Ca3Cd2AsP3 (Cm)

This crystal was derived from Ca3Zn2As4 (C2/m) by replacing Zn by Hg, then replacing 75% of the As by P in an ordered pattern, then replacing Hg by Cd.

Method
We optimised the atoms and lattice with plane-wave r2SCAN in our DFT code, keeping the symmetry. For comparison we relaxed it with PBEsol (our DFT code), the machine-learned potential PET-OMAD-S and BEEF-vdW (VASP).

Computing times, on virtual CPUs of a shared AMD EPYC server
Method | k-points | One run
r2SCAN (our DFT code) | 8×6×8 | 3.4 min on 1 CPU
r2SCAN (VASP) | 8×6×8 | not given
PBEsol (our DFT code) | 8×6×8 | 2.2 min on 1 CPU
BEEF-vdW (VASP) | 8×6×8 | not given
LAK (VASP) | 8×6×8 | not given
HSE06 (our DFT code) | 8×6×8 | 2.9 min on 12 CPUs
PET-OMAD-S | n/a | under 1 s on 1 CPU
One run is the wall time to compute the 9-atom cell from scratch, at fixed geometry with those k-points, plus any analysis of its bands, orbitals and charges, which differs between methods.

The formation energy's elemental references include orthorhombic P. BEEF-vdW is a GGA with nonlocal correlation for dispersion forces, fitted with surface chemistry in mind. The density of states is a broadened average over interpolated bands, and can be 20% or more from the value at the Fermi level itself.

Structure
The crystal is monoclinic, Cm (No. 8), with a = 15.413 Å, b = 4.257 Å, c = 6.800 Å, β = 112.9°. Its sites are Ca 2a (0.9992, 0, 0.994), 2a (0.8563, 0, 0.438), 2a (0.1475, 0, 0.564); Cd 2a (0.6653, 0, 0.972), 2a (0.3321, 0, 0.025); P 2a (0.7901, 0, 0.782), 2a (0.2088, 0, 0.216), 2a (0.4942, 0, 0.674); As 2a (0.5066, 0, 0.335).

Properties
Formation energy (eV/atom): r2SCAN gives −0.923, PBEsol gives −0.795, PET-OMAD-S gives −0.801, BEEF-vdW gives −0.764
Volume per atom (Å³): r2SCAN gives 22.83, PBEsol gives 21.97, PET-OMAD-S gives 21.94, BEEF-vdW gives 23.58
Bulk modulus (GPa): PET-OMAD-S gives 54
Density of states at E_F (states/eV per atom): r2SCAN gives 0.06, PBEsol gives 0.11, BEEF-vdW gives 0.08

It has no band gap in r2SCAN, and the states at the Fermi level are mainly P p and As p.

Stability
At 0 K, PET-OMAD-S finds no imaginary vibration in a supercell of 36 atoms.